Y5ScC4 (C2/m)

This crystal was built from Y3C2 (P-3m1) by replacing 16.7% of the Y by Sc in an ordered pattern.

The DFT code relaxed the cell in r2SCAN, with the DFT code's soft PAW datasets, plane waves to 500 eV, Gaussian smearing of 0.1 eV. A copy was also relaxed with the hybrid HISS and PBEsol.

Computing times, on virtual CPUs of a shared AMD EPYC server
Method | k-points | One run
r2SCAN | 9×9×9 | 2.4 min on 2 CPUs
PBEsol | 9×9×9 | 2.8 min on 1 CPU
r2SCAN (second run) | 9×9×9 | 1.9 min on 2 CPUs
HISS | 9×9×9 | 82 s on 16 CPUs
One run is the wall time to compute the 10-atom cell from scratch, at fixed geometry with those k-points, plus any analysis of its bands, orbitals and charges, which differs between methods.

The formation energy's elemental references include diamond-cubic C. HISS tends to make a metal's bands too wide and its moments too large, so a GGA is often nearer to measurement. HISS is a doubly range-separated hybrid on PBE, with exact exchange only at middle range. The density of states is a broadened average over interpolated bands, and can be 20% or more from the value at the Fermi level itself.

The crystal is monoclinic (C2/m). Its primitive cell in extended XYZ format, in Å:
10
Lattice="-1.79 3.1004 0 -5.3818 -3.1072 -0.0113 3.6001 0.0116 9.1813" pbc="T T T"
C 0.023 2.08 7.62
C -1.809 -1.044 7.689
C -3.595 -2.076 1.55
C -1.763 1.049 1.481
Sc 0 0 0
Y -3.586 -0.003 -0.006
Y -5.39 -1.045 2.667
Y -1.77 -1.022 2.656
Y 1.819 1.05 6.503
Y -1.801 1.027 6.514

At 0 K, r2SCAN finds no imaginary vibration at the zone centre. Its r2SCAN energy of mixing from Y3C2 and Sc3C2 in the P-3m1 structure is +31 meV/atom.

Property | r2SCAN | HISS | PBEsol
Formation energy (eV/atom) | −0.489 | n/a | −0.331
Volume per atom (Å³) | 20.41 | 20.64 | 19.51
Bulk modulus (GPa) | n/a | n/a | 59
Density of states within 0.4 eV of E_F (states/eV per atom) | 0.35 | 0.21 | 0.47
Shear modulus (GPa) | n/a | n/a | 29
Debye temperature from elasticity (K) | n/a | n/a | 312

It has no band gap in r2SCAN. It has none in HISS either. The machine-learned potential PET-MAD-S 1.6 has no result, as its relaxation didn't settle in 90 steps.